Relaxed structures: CuAlSSe

Biaxial strain was applied to CuAlSSe in the (010) plane. Positive strain is tensile. Indices refer to the conventional cell of the ordered crystal (I212121). On the tetragonal axes of the simpler crystal in which Al and Cu aren't told apart, (010) is of the type {110}. The atoms and the rest of the lattice relaxed, so that the only stress is the imposed one.

CuAlSSe (I212121), relaxed in HSE06 (VASP):
{"group": "I2_12_12_1", "cell": {"a": 5.463, "b": 5.494, "c": 10.751}, "sites": [["Al", "4c", 0, 0.25, 0.6203], ["Cu", "4c", 0, 0.25, 0.1116], ["S", "4b", 0.25, 0.0165, 0.5], ["Se", "4a", 0.2479, 0.5, 0.75]]}

CuAlSSe (I212121), relaxed in PBEsol (GPAW):
{"group": "I2_12_12_1", "cell": {"a": 5.41, "b": 5.416, "c": 10.77}, "sites": [["Al", "4c", 0, 0.25, 0.1297], ["Cu", "4c", 0, 0.25, 0.6393], ["S", "4a", 0.2432, 0, 0.25], ["Se", "4b", 0.25, 0.4932, 0.5]]}

CuAlSSe (I212121), +1% biaxial strain in the (010) plane, relaxed in HSE06 (VASP):
{"group": "I2_12_12_1", "cell": {"a": 5.396, "b": 5.553, "c": 10.865}, "sites": [["Al", "4c", 0, 0.25, 0.6208], ["Cu", "4c", 0, 0.25, 0.1112], ["S", "4b", 0.25, 0.0176, 0.5], ["Se", "4a", 0.2486, 0.5, 0.75]]}

CuAlSSe (I212121), +1% biaxial strain in the (010) plane, relaxed in PBEsol (GPAW):
{"group": "I2_12_12_1", "cell": {"a": 5.348, "b": 5.465, "c": 10.878}, "sites": [["Al", "4c", 0, 0.25, 0.6207], ["Cu", "4c", 0, 0.25, 0.1104], ["S", "4b", 0.25, 0.0076, 0.5], ["Se", "4a", 0.2424, 0.5, 0.25]]}

CuAlSSe (I212121), +1% biaxial strain in the (010) plane, relaxed in r2SCAN (VASP):
{"group": "I2_12_12_1", "cell": {"a": 5.367, "b": 5.5, "c": 10.867}, "sites": [["Al", "4c", 0, 0.25, 0.6207], ["Cu", "4c", 0, 0.25, 0.1102], ["S", "4b", 0.25, 0.0129, 0.5], ["Se", "4a", 0.2475, 0.5, 0.25]]}

CuAlSSe (I212121), +2% biaxial strain in the (010) plane, relaxed in HSE06 (VASP):
{"group": "I2_12_12_1", "cell": {"a": 5.333, "b": 5.608, "c": 10.973}, "sites": [["Al", "4c", 0, 0.25, 0.6212], ["Cu", "4c", 0, 0.25, 0.1108], ["S", "4b", 0.25, 0.0187, 0.5], ["Se", "4a", 0.2492, 0.5, 0.75]]}

CuAlSSe (I212121), +2% biaxial strain in the (010) plane, relaxed in PBEsol (GPAW) (doubtful: it relaxed to a cell whose proportions differ from the given one's by over 8%):
{"group": "I2_12_12_1", "cell": {"a": 5.28, "b": 5.519, "c": 10.986}, "sites": [["Al", "4c", 0, 0.25, 0.6211], ["Cu", "4c", 0, 0.25, 0.1101], ["S", "4b", 0.25, 0.0084, 0.5], ["Se", "4a", 0.2416, 0.5, 0.25]]}

CuAlSSe (I212121), +2% biaxial strain in the (010) plane, relaxed in r2SCAN (VASP):
{"group": "I2_12_12_1", "cell": {"a": 5.302, "b": 5.554, "c": 10.975}, "sites": [["Al", "4c", 0, 0.25, 0.6211], ["Cu", "4c", 0, 0.25, 0.1098], ["S", "4b", 0.25, 0.0138, 0.5], ["Se", "4a", 0.2469, 0.5, 0.25]]}

CuAlSSe (I212121), +3% biaxial strain in the (010) plane, relaxed in HSE06 (VASP):
{"group": "I2_12_12_1", "cell": {"a": 5.265, "b": 5.663, "c": 11.08}, "sites": [["Al", "4c", 0, 0.25, 0.6217], ["Cu", "4c", 0, 0.25, 0.1104], ["S", "4b", 0.25, 0.0197, 0.5], ["Se", "4a", 0.2498, 0.5, 0.75]]}

CuAlSSe (I212121), +3% biaxial strain in the (010) plane, relaxed in PBEsol (GPAW) (doubtful: it relaxed to a cell whose proportions differ from the given one's by over 8%):
{"group": "I2_12_12_1", "cell": {"a": 5.211, "b": 5.573, "c": 11.093}, "sites": [["Al", "4c", 0, 0.25, 0.6215], ["Cu", "4c", 0, 0.25, 0.1098], ["S", "4b", 0.25, 0.0092, 0.5], ["Se", "4a", 0.2408, 0.5, 0.25]]}

CuAlSSe (I212121), +3% biaxial strain in the (010) plane, relaxed in r2SCAN (VASP):
{"group": "I2_12_12_1", "cell": {"a": 5.235, "b": 5.608, "c": 11.083}, "sites": [["Al", "4c", 0, 0.25, 0.6216], ["Cu", "4c", 0, 0.25, 0.1092], ["S", "4b", 0.25, 0.0148, 0.5], ["Se", "4a", 0.2463, 0.5, 0.25]]}

CuAlSSe (I212121), +3% biaxial strain in the (010) plane, other dimensions held, relaxed in HSE06 (VASP):
{"group": "I2_12_12_1", "cell": {"a": 5.468, "b": 5.663, "c": 11.08}, "sites": [["Al", "4c", 0, 0.25, 0.6206], ["Cu", "4c", 0, 0.25, 0.1123], ["S", "4b", 0.25, 0.0209, 0.5], ["Se", "4a", 0.245, 0.5, 0.75]]}

CuAlSSe (I212121), +3% biaxial strain in the (010) plane, other dimensions held, relaxed in PBEsol (GPAW):
{"group": "I2_12_12_1", "cell": {"a": 5.416, "b": 5.573, "c": 11.093}, "sites": [["Al", "4c", 0, 0.25, 0.6207], ["Cu", "4c", 0, 0.25, 0.1106], ["S", "4b", 0.25, 0.0092, 0.5], ["Se", "4a", 0.2443, 0.5, 0.25]]}

CuAlSSe (I212121), +3% biaxial strain in the (010) plane, other dimensions held, relaxed in r2SCAN (VASP):
{"group": "I2_12_12_1", "cell": {"a": 5.433, "b": 5.608, "c": 11.083}, "sites": [["Al", "4c", 0, 0.25, 0.6207], ["Cu", "4c", 0, 0.25, 0.1106], ["S", "4b", 0.25, 0.0154, 0.5], ["Se", "4a", 0.2498, 0.5, 0.75]]}
